Relaxed structures: Pd3Cu7

In Pd3Cu7, one Pd atom in 9 (next to 12 Cu) was replaced by Ni, Zn or Ag. All runs used one cell of 30 atoms, in which the atoms and the lattice relaxed.

Pd3Cu7 (P-1), relaxed in r2SCAN:
{"group": "P-1", "cell": {"a": 3.736, "b": 5.193, "c": 6.906, "alpha": 77.49, "beta": 74.37, "gamma": 90.0}, "sites": [["Cu", "1c", 0, 0.5, 0], ["Cu", "2i", 0.1998, 0.1014, 0.6006], ["Cu", "2i", 0.4001, 0.1939, 0.1997], ["Cu", "2i", 0.4019, 0.6952, 0.1963], ["Pd", "1a", 0, 0, 0], ["Pd", "2i", 0.1968, 0.6085, 0.6063]]}

Pd3Cu7 (P-1), relaxed in PBEsol:
{"group": "P-1", "cell": {"a": 3.715, "b": 5.167, "c": 6.871, "alpha": 77.5, "beta": 74.36, "gamma": 89.98}, "sites": [["Cu", "1c", 0, 0.5, 0], ["Cu", "2i", 0.1999, 0.1011, 0.6005], ["Cu", "2i", 0.4001, 0.1943, 0.1997], ["Cu", "2i", 0.4017, 0.6957, 0.1966], ["Pd", "1a", 0, 0, 0], ["Pd", "2i", 0.197, 0.6077, 0.606]]}

Ni substituting for Pd (next to 12 Cu) in Pd3Cu7 (P-1), 1 in 9, relaxed in r2SCAN:
{"group": "P-1", "cell": {"a": 6.368, "b": 6.887, "c": 9.053, "alpha": 84.48, "beta": 89.15, "gamma": 70.5}, "sites": [["Cu", "1b", 0, 0, 0.5], ["Cu", "2i", 0.0679, 0.8037, 0.2601], ["Cu", "2i", 0.0695, 0.8071, 0.7698], ["Cu", "2i", 0.1306, 0.6109, 0.0315], ["Cu", "2i", 0.196, 0.4008, 0.2998], ["Cu", "2i", 0.2581, 0.1965, 0.0677], ["Cu", "2i", 0.2638, 0.1967, 0.5699], ["Cu", "2i", 0.3279, 0.0005, 0.8376], ["Cu", "2i", 0.3939, 0.8076, 0.0959], ["Cu", "2i", 0.404, 0.8006, 0.5987], ["Cu", "2i", 0.4657, 0.6013, 0.3656], ["Ni", "1a", 0, 0, 0], ["Pd", "2i", 0.1377, 0.6073, 0.53], ["Pd", "2i", 0.1987, 0.3945, 0.8057], ["Pd", "2i", 0.3338, 0.0008, 0.3327], ["Pd", "2i", 0.4759, 0.6063, 0.8634]]}

Ni substituting for Pd (next to 12 Cu) in Pd3Cu7 (P-1), 1 in 9, relaxed in PBEsol:
{"group": "P-1", "cell": {"a": 6.337, "b": 6.852, "c": 9.007, "alpha": 84.49, "beta": 89.19, "gamma": 70.5}, "sites": [["Cu", "1b", 0, 0, 0.5], ["Cu", "2i", 0.0678, 0.8035, 0.2606], ["Cu", "2i", 0.0692, 0.8066, 0.7697], ["Cu", "2i", 0.1306, 0.61, 0.0317], ["Cu", "2i", 0.1964, 0.4008, 0.2997], ["Cu", "2i", 0.2588, 0.1969, 0.0676], ["Cu", "2i", 0.2641, 0.1969, 0.5697], ["Cu", "2i", 0.3284, 0.0004, 0.8373], ["Cu", "2i", 0.3942, 0.8071, 0.0962], ["Cu", "2i", 0.4037, 0.8005, 0.5988], ["Cu", "2i", 0.4656, 0.6012, 0.3658], ["Ni", "1a", 0, 0, 0], ["Pd", "2i", 0.1372, 0.6069, 0.5304], ["Pd", "2i", 0.199, 0.3947, 0.8052], ["Pd", "2i", 0.3337, 0.0007, 0.3327], ["Pd", "2i", 0.475, 0.6059, 0.8637]]}

Zn substituting for Pd (next to 12 Cu) in Pd3Cu7 (P-1), 1 in 9, relaxed in r2SCAN:
{"group": "P-1", "cell": {"a": 6.383, "b": 6.923, "c": 9.076, "alpha": 84.82, "beta": 89.13, "gamma": 69.94}, "sites": [["Cu", "1b", 0, 0, 0.5], ["Cu", "2i", 0.0688, 0.8048, 0.7675], ["Cu", "2i", 0.0691, 0.8015, 0.2631], ["Cu", "2i", 0.1322, 0.605, 0.0324], ["Cu", "2i", 0.1987, 0.3999, 0.3002], ["Cu", "2i", 0.2616, 0.198, 0.068], ["Cu", "2i", 0.2647, 0.1965, 0.5687], ["Cu", "2i", 0.3306, 0.0001, 0.835], ["Cu", "2i", 0.3977, 0.8048, 0.097], ["Cu", "2i", 0.4035, 0.8006, 0.5984], ["Cu", "2i", 0.4664, 0.6005, 0.3663], ["Pd", "2i", 0.1375, 0.6065, 0.5303], ["Pd", "2i", 0.1971, 0.3938, 0.8047], ["Pd", "2i", 0.3334, 0, 0.3325], ["Pd", "2i", 0.4723, 0.6064, 0.8634], ["Zn", "1a", 0, 0, 0]]}

Zn substituting for Pd (next to 12 Cu) in Pd3Cu7 (P-1), 1 in 9, relaxed in PBEsol:
{"group": "P-1", "cell": {"a": 6.352, "b": 6.884, "c": 9.031, "alpha": 84.74, "beta": 89.12, "gamma": 70.05}, "sites": [["Cu", "1b", 0, 0, 0.5], ["Cu", "2i", 0.0686, 0.8044, 0.7674], ["Cu", "2i", 0.0691, 0.8013, 0.2635], ["Cu", "2i", 0.1322, 0.6045, 0.0325], ["Cu", "2i", 0.1988, 0.4, 0.3001], ["Cu", "2i", 0.262, 0.1983, 0.068], ["Cu", "2i", 0.2648, 0.1967, 0.5686], ["Cu", "2i", 0.3308, 0, 0.8349], ["Cu", "2i", 0.398, 0.8046, 0.0972], ["Cu", "2i", 0.4033, 0.8006, 0.5984], ["Cu", "2i", 0.4664, 0.6005, 0.3664], ["Pd", "2i", 0.1371, 0.6061, 0.5305], ["Pd", "2i", 0.1973, 0.3941, 0.8043], ["Pd", "2i", 0.3333, 0.0001, 0.3325], ["Pd", "2i", 0.4717, 0.6059, 0.8637], ["Zn", "1a", 0, 0, 0]]}

Ag substituting for Pd (next to 12 Cu) in Pd3Cu7 (P-1), 1 in 9, relaxed in r2SCAN:
{"group": "P-1", "cell": {"a": 6.408, "b": 6.935, "c": 9.115, "alpha": 84.65, "beta": 89.0, "gamma": 70.07}, "sites": [["Ag", "1a", 0, 0, 0], ["Cu", "1b", 0, 0, 0.5], ["Cu", "2i", 0.0686, 0.8023, 0.7625], ["Cu", "2i", 0.0715, 0.7987, 0.2667], ["Cu", "2i", 0.1355, 0.5965, 0.0336], ["Cu", "2i", 0.2012, 0.3985, 0.3006], ["Cu", "2i", 0.2646, 0.1962, 0.5682], ["Cu", "2i", 0.2656, 0.2, 0.0691], ["Cu", "2i", 0.3351, 0.0001, 0.8313], ["Cu", "2i", 0.4037, 0.8003, 0.5977], ["Cu", "2i", 0.4057, 0.8014, 0.099], ["Cu", "2i", 0.468, 0.6, 0.3664], ["Pd", "2i", 0.1379, 0.6053, 0.5295], ["Pd", "2i", 0.1937, 0.3935, 0.8034], ["Pd", "2i", 0.3328, 0.9993, 0.3333], ["Pd", "2i", 0.4682, 0.6068, 0.863]]}

Ag substituting for Pd (next to 12 Cu) in Pd3Cu7 (P-1), 1 in 9, relaxed in PBEsol:
{"group": "P-1", "cell": {"a": 6.373, "b": 6.896, "c": 9.066, "alpha": 84.6, "beta": 89.05, "gamma": 70.18}, "sites": [["Ag", "1a", 0, 0, 0], ["Cu", "1b", 0, 0, 0.5], ["Cu", "2i", 0.0685, 0.8021, 0.7629], ["Cu", "2i", 0.0712, 0.7988, 0.2667], ["Cu", "2i", 0.1352, 0.5967, 0.0336], ["Cu", "2i", 0.2011, 0.3987, 0.3005], ["Cu", "2i", 0.2647, 0.1965, 0.5681], ["Cu", "2i", 0.2656, 0.2001, 0.0689], ["Cu", "2i", 0.335, 0, 0.8315], ["Cu", "2i", 0.4034, 0.8003, 0.5979], ["Cu", "2i", 0.4052, 0.8014, 0.099], ["Cu", "2i", 0.4678, 0.6, 0.3665], ["Pd", "2i", 0.1375, 0.6051, 0.5298], ["Pd", "2i", 0.1943, 0.3939, 0.8031], ["Pd", "2i", 0.3328, 0.9994, 0.3333], ["Pd", "2i", 0.4681, 0.6063, 0.8633]]}
